Tetragonal Ba2HgH6 from first principles

The starting structure is that of Ba2ZnF6 (I4/mmm), with Zn replaced by Hg and F replaced by H.

Method
Structure relaxed by r2SCAN in the program VASP. Also run on that structure: the hybrid HSE06 (VASP). Relaxed separately: PBEsol (GPAW).

Computing times, on virtual CPUs of a shared Intel Xeon server
Method | k-points | One run
r2SCAN (VASP) | 8×8×8 | not given
r2SCAN (GPAW) | 8×8×8 | 5.5 min on 8 CPUs
PBEsol (GPAW) | 8×8×8 | 3.5 min on 2 CPUs
LAK (VASP) | 8×8×8 | not given
HSE06 (VASP) | 4×4×4 | not given
One run is the wall time to compute the 9-atom cell from scratch, at fixed geometry with those k-points, plus any analysis of its bands, orbitals and charges, which differs between methods.

A machine-learned potential finds that this structure, once disturbed, distorts and gains at least 30 meV per atom. Spin-orbit coupling is left out of the properties listed below, though the crystal holds Hg.

Structure
The crystal is tetragonal (I4/mmm). Its primitive cell in fractional coordinates:
a, b, c = 4.375, 4.375, 7.714 Å; α, β, γ = 106.48°, 73.52°, 90°
H 0.6261 0.3739 0.7478
H 0.3739 0.6261 0.2522
H 0.5 0 0
H 0.25 0.25 0.5
H 0.75 0.75 0.5
H 0 0.5 0
Ba 0.8536 0.1464 0.2927
Ba 0.1464 0.8536 0.7073
Hg 0.5 0.5 0

Hg has 6 H at 1.78 to 2.19 Å.

Properties
Property | r2SCAN | HSE06 | PBEsol
Band gap (eV) | 0.57 | 1.03 | 0.12
Formation energy (eV/atom) | −0.348 | n/a | −0.329
Volume per atom (Å³) | 15.03 | n/a | 14.39
Harmonic-mean electron mass (m_e) | 0.495 | n/a | n/a
Harmonic-mean hole mass (m_e) | 0.27 | n/a | n/a

In r2SCAN the gap is indirect; the valence edge is mainly H s and Hg d; the conduction edge is mainly Hg s and Ba d. In GPAW, r2SCAN gives a band gap of 0.65 eV. Local-orbital LDA in the program SIESTA disagrees on the formation energy, giving −0.591 eV/atom.

Stability
At 0 K, the machine-learned potential PET-OMAD-S finds it unstable, with imaginary vibration at the zone centre (down to 197i cm⁻¹).